Relaxed structures: Mn4Si7

A uniaxial stress strained Mn4Si7 along [001]. Positive strain is tensile. The atoms and the rest of the lattice relaxed, so that the only stress is the imposed one.

Mn4Si7 (P-4c2), relaxed in r2SCAN (our DFT code):
{"group": "P-4c2", "cell": {"a": 5.456, "c": 17.148}, "sites": [["Mn", "2a", 0, 0, 0.25], ["Mn", "2c", 0, 0, 0], ["Mn", "4h", 0.5, 0.5, 0.1302], ["Mn", "4i", 0, 0.5, 0.065], ["Mn", "4i", 0, 0.5, 0.3086], ["Si", "4f", 0.3342, 0.3342, 0.75], ["Si", "8j", 0.1558, 0.1972, 0.8866], ["Si", "8j", 0.1591, 0.3223, 0.1828], ["Si", "8j", 0.228, 0.3464, 0.4604]]}

Mn4Si7 (P-4c2), relaxed in PBEsol (our DFT code):
{"group": "P-4c2", "cell": {"a": 5.448, "c": 17.194}, "sites": [["Mn", "2a", 0, 0, 0.25], ["Mn", "2c", 0, 0, 0], ["Mn", "4h", 0.5, 0.5, 0.13], ["Mn", "4i", 0, 0.5, 0.0651], ["Mn", "4i", 0, 0.5, 0.3083], ["Si", "4f", 0.3332, 0.3332, 0.75], ["Si", "8j", 0.1557, 0.1998, 0.8873], ["Si", "8j", 0.1595, 0.3205, 0.1824], ["Si", "8j", 0.2307, 0.346, 0.4613]]}

Mn4Si7 (P-4c2), -1.6% uniaxial strain along [001], relaxed in r2SCAN (our DFT code):
{"group": "P-4c2", "cell": {"a": 5.474, "c": 16.873}, "sites": [["Mn", "2a", 0, 0, 0.25], ["Mn", "2c", 0, 0, 0], ["Mn", "4h", 0.5, 0.5, 0.13], ["Mn", "4i", 0, 0.5, 0.0649], ["Mn", "4i", 0, 0.5, 0.3091], ["Si", "4f", 0.3349, 0.3349, 0.75], ["Si", "8j", 0.1556, 0.1957, 0.8865], ["Si", "8j", 0.1585, 0.3236, 0.183], ["Si", "8j", 0.2267, 0.3467, 0.4601]]}

Mn4Si7 (P-4c2), -1.6% uniaxial strain along [001], relaxed in PBEsol (our DFT code):
{"group": "P-4c2", "cell": {"a": 5.467, "c": 16.919}, "sites": [["Mn", "2a", 0, 0, 0.25], ["Mn", "2c", 0, 0, 0], ["Mn", "4h", 0.5, 0.5, 0.1298], ["Mn", "4i", 0, 0.5, 0.0651], ["Mn", "4i", 0, 0.5, 0.3087], ["Si", "4f", 0.334, 0.334, 0.75], ["Si", "8j", 0.1554, 0.1983, 0.8871], ["Si", "8j", 0.1589, 0.3217, 0.1826], ["Si", "8j", 0.2295, 0.3462, 0.4611]]}

Mn4Si7 (P-4c2), -0.8% uniaxial strain along [001], relaxed in r2SCAN (our DFT code):
{"group": "P-4c2", "cell": {"a": 5.465, "c": 17.01}, "sites": [["Mn", "2a", 0, 0, 0.25], ["Mn", "2c", 0, 0, 0], ["Mn", "4h", 0.5, 0.5, 0.1301], ["Mn", "4i", 0, 0.5, 0.065], ["Mn", "4i", 0, 0.5, 0.3088], ["Si", "4f", 0.3346, 0.3346, 0.75], ["Si", "8j", 0.1557, 0.1964, 0.8865], ["Si", "8j", 0.1588, 0.323, 0.1829], ["Si", "8j", 0.2274, 0.3465, 0.4602]]}

Mn4Si7 (P-4c2), -0.8% uniaxial strain along [001], relaxed in PBEsol (our DFT code):
{"group": "P-4c2", "cell": {"a": 5.457, "c": 17.056}, "sites": [["Mn", "2a", 0, 0, 0.25], ["Mn", "2c", 0, 0, 0], ["Mn", "4h", 0.5, 0.5, 0.1299], ["Mn", "4i", 0, 0.5, 0.0651], ["Mn", "4i", 0, 0.5, 0.3085], ["Si", "4f", 0.3336, 0.3336, 0.75], ["Si", "8j", 0.1555, 0.199, 0.8872], ["Si", "8j", 0.1592, 0.3211, 0.1825], ["Si", "8j", 0.2301, 0.3461, 0.4612]]}

Mn4Si7 (P-4c2), -0.8% uniaxial strain along [001], relaxed in TM (VASP):
{"group": "P-4c2", "cell": {"a": 5.44, "c": 17.033}, "sites": [["Mn", "2a", 0, 0, 0.25], ["Mn", "2c", 0, 0, 0], ["Mn", "4h", 0.5, 0.5, 0.1297], ["Mn", "4i", 0, 0.5, 0.0646], ["Mn", "4i", 0, 0.5, 0.3083], ["Si", "4f", 0.3342, 0.3342, 0.75], ["Si", "8j", 0.1547, 0.1978, 0.887], ["Si", "8j", 0.1589, 0.3219, 0.1825], ["Si", "8j", 0.2292, 0.3476, 0.4609]]}

Mn4Si7 (P-4c2), +0.8% uniaxial strain along [001], relaxed in r2SCAN (our DFT code):
{"group": "P-4c2", "cell": {"a": 5.448, "c": 17.284}, "sites": [["Mn", "2a", 0, 0, 0.25], ["Mn", "2c", 0, 0, 0], ["Mn", "4h", 0.5, 0.5, 0.1303], ["Mn", "4i", 0, 0.5, 0.065], ["Mn", "4i", 0, 0.5, 0.3083], ["Si", "4f", 0.3338, 0.3338, 0.75], ["Si", "8j", 0.1559, 0.198, 0.8867], ["Si", "8j", 0.1594, 0.3217, 0.1828], ["Si", "8j", 0.2287, 0.3462, 0.4605]]}

Mn4Si7 (P-4c2), +0.8% uniaxial strain along [001], relaxed in PBEsol (our DFT code):
{"group": "P-4c2", "cell": {"a": 5.44, "c": 17.331}, "sites": [["Mn", "2a", 0, 0, 0.25], ["Mn", "2c", 0, 0, 0], ["Mn", "4h", 0.5, 0.5, 0.1301], ["Mn", "4i", 0, 0.5, 0.0651], ["Mn", "4i", 0, 0.5, 0.3081], ["Si", "4f", 0.3327, 0.3327, 0.75], ["Si", "8j", 0.1558, 0.2007, 0.8874], ["Si", "8j", 0.1598, 0.3198, 0.1824], ["Si", "8j", 0.2312, 0.3458, 0.4614]]}

Mn4Si7 (P-4c2), +1.6% uniaxial strain along [001], relaxed in r2SCAN (our DFT code):
{"group": "P-4c2", "cell": {"a": 5.44, "c": 17.422}, "sites": [["Mn", "2a", 0, 0, 0.25], ["Mn", "2c", 0, 0, 0], ["Mn", "4h", 0.5, 0.5, 0.1304], ["Mn", "4i", 0, 0.5, 0.0651], ["Mn", "4i", 0, 0.5, 0.3081], ["Si", "4f", 0.3334, 0.3334, 0.75], ["Si", "8j", 0.1561, 0.1988, 0.8868], ["Si", "8j", 0.1597, 0.3211, 0.1827], ["Si", "8j", 0.2294, 0.346, 0.4607]]}

Mn4Si7 (P-4c2), +1.6% uniaxial strain along [001], relaxed in PBEsol (our DFT code):
{"group": "P-4c2", "cell": {"a": 5.431, "c": 17.469}, "sites": [["Mn", "2a", 0, 0, 0.25], ["Mn", "2c", 0, 0, 0], ["Mn", "4h", 0.5, 0.5, 0.1302], ["Mn", "4i", 0, 0.5, 0.0652], ["Mn", "4i", 0, 0.5, 0.308], ["Si", "4f", 0.3323, 0.3323, 0.75], ["Si", "8j", 0.156, 0.2015, 0.8875], ["Si", "8j", 0.1601, 0.3192, 0.1823], ["Si", "8j", 0.2318, 0.3457, 0.4616]]}

Mn4Si7 (P-4c2), +1.6% uniaxial strain along [001], other dimensions held, relaxed in r2SCAN (our DFT code):
{"group": "P-4c2", "cell": {"a": 5.456, "c": 17.422}, "sites": [["Mn", "2a", 0, 0, 0.25], ["Mn", "2c", 0, 0, 0], ["Mn", "4h", 0.5, 0.5, 0.1305], ["Mn", "4i", 0, 0.5, 0.0651], ["Mn", "4i", 0, 0.5, 0.3081], ["Si", "4f", 0.3336, 0.3336, 0.75], ["Si", "8j", 0.1561, 0.1985, 0.8867], ["Si", "8j", 0.1595, 0.3214, 0.1828], ["Si", "8j", 0.2293, 0.3457, 0.4606]]}

Mn4Si7 (P-4c2), +1.6% uniaxial strain along [001], other dimensions held, relaxed in PBEsol (our DFT code):
{"group": "P-4c2", "cell": {"a": 5.448, "c": 17.469}, "sites": [["Mn", "2a", 0, 0, 0.25], ["Mn", "2c", 0, 0, 0], ["Mn", "4h", 0.5, 0.5, 0.1302], ["Mn", "4i", 0, 0.5, 0.0652], ["Mn", "4i", 0, 0.5, 0.3079], ["Si", "4f", 0.3325, 0.3325, 0.75], ["Si", "8j", 0.1561, 0.2013, 0.8874], ["Si", "8j", 0.16, 0.3194, 0.1823], ["Si", "8j", 0.2317, 0.3454, 0.4615]]}

Mn4Si7 (P-4c2), +1.6% uniaxial strain along [001], other dimensions held, relaxed in TM (VASP):
{"group": "P-4c2", "cell": {"a": 5.431, "c": 17.445}, "sites": [["Mn", "2a", 0, 0, 0.25], ["Mn", "2c", 0, 0, 0], ["Mn", "4h", 0.5, 0.5, 0.1312], ["Mn", "4i", 0, 0.5, 0.0654], ["Mn", "4i", 0, 0.5, 0.3086], ["Si", "4f", 0.333, 0.333, 0.75], ["Si", "8j", 0.1552, 0.1996, 0.8873], ["Si", "8j", 0.159, 0.3205, 0.1826], ["Si", "8j", 0.2298, 0.348, 0.4607]]}
